RhCo3Ag3Au (P-4m2)

This crystal was modelled from IrCo3Ag3Cu (P-4m2; itself made from PtNi3 by substitution) by replacing Ir by Rh, then replacing Cu by Au.

How was it computed?
The geometry is from PBEsol (VASP, 500 eV cutoff) under symmetry constraints. Values from the machine-learned potential MACE-MPA-0 and r2SCAN (VASP) follow a separate relaxation.

Computing times, on virtual CPUs of a shared Intel Xeon server
Method | k-points | One run
PBEsol (VASP) | 10×10×5 | not given
r2SCAN (VASP) | 10×10×5 | not given
MACE-MPA-0 | n/a | under 1 s on 1 CPU
PBEsol+DMFT (w2dynamics) | 12×12×6 | 11 min on 16 CPUs
One run is the wall time to compute the 8-atom cell from scratch, at fixed geometry with those k-points, plus any analysis of its bands, orbitals and charges, which differs between methods. DMFT's k-points and times are for primitive cells, which can have fewer atoms, and one run covers its bands and all the iterations of its loop.

Optical values are for the mean permittivity over polarisations, from direct transitions, broadened by 0.1 eV or more, and lack excitons, local fields and phonons. They have a k-mesh of their own (14×14×8), which can leave them a few per cent off. Free electrons have Gaussian fillings of 0.2 eV here, and an assumed damping of 0.1 eV. In tests on known metals, the reflectance of orange or red light was typically 5 points off, but up to 30 in coloured ones such as copper and gold. In tests on known crystals, the index and extinction at 193 nm were typically 0.1 off, and at times 0.6. The density of states is a broadened average over interpolated bands, and can be 20% or more from the value at the Fermi level itself. The spins were started parallel, and another order may lie lower.

Where are the atoms?
Tetragonal, P-4m2 (No. 115), with a = 3.841 Å, c = 7.613 Å
Co 2g (1/2, 0, 0.245), 1b (1/2, 1/2, 0)
Au 1a (0, 0, 0)
Ag 2g (0, 1/2, 0.247), 1c (1/2, 1/2, 1/2)
Rh 1d (0, 0, 1/2)

What is known of its stability?
At 0 K, MACE-MPA-0 finds it unstable against strain. In PBEsol it is unstable against its elements.

What does the calculation predict?
Property | Method and value
Formation energy (eV/atom) | PBEsol gives 0.340, MACE-MPA-0 gives 0.345, r2SCAN gives 0.276
Spin moment per atom (μB) | PBEsol gives 0.77, r2SCAN gives 0.85
Volume per atom (Å³) | PBEsol gives 14.04, MACE-MPA-0 gives 14.89, r2SCAN gives 14.92
Reflectance at 589 nm (%) | PBEsol gives 66.5, r2SCAN gives 63.4
Refractive index at 589 nm | PBEsol gives 2.25, r2SCAN gives 2.12
Extinction coefficient at 193 nm | PBEsol gives 1.52, r2SCAN gives 1.56
Density of states at E_F (states/eV per atom) | PBEsol gives 1.14, r2SCAN gives 0.68

It has no band gap in PBEsol, and the states at the Fermi level are mainly Co d. Dynamical mean-field theory (PBEsol+DMFT in w2dynamics; U = 7.3 eV and J = 0.88 eV on Co d; U = 4.5 eV and J = 0.67 eV on Rh d) describes the paramagnet at 600 K. Such results depend on U and J. The paramagnet is a bad metal, in which d electrons of Co scatter too strongly to form quasiparticles, so it has no mass enhancement. It has unscreened d moments of up to 1.8 μB.